Relaxed structures: VGe2Sb

Films of VGe2Sb with (11-20) faces were cut to different thicknesses. Each has the bulk's composition, and bare surfaces. Indices refer to the conventional cell of the ordered crystal (R3m). The in-plane lattice was held at the bulk's, and all atoms relaxed.

The (11-20) surface of VGe2Sb (R3m), 5.5 Å film, relaxed in PBEsol (VASP):
12
Lattice="7.0205 0.0017 0 -1.8807 6.0037 0 0 0 16.6359" pbc="T T F"
Ge 2.933 4.057 6.104
Sb 5.888 3.35 6.179
Ge 5.349 0.563 6.694
V 0.826 5.03 7.189
Sb 0.606 0.606 8.318
Ge 3.508 1.14 8.318
V 1.702 3.262 8.318
Ge 4.277 3.524 8.318
V 0.826 5.03 9.447
Ge 5.349 0.563 9.942
Sb 5.888 3.35 10.457
Ge 2.933 4.057 10.532
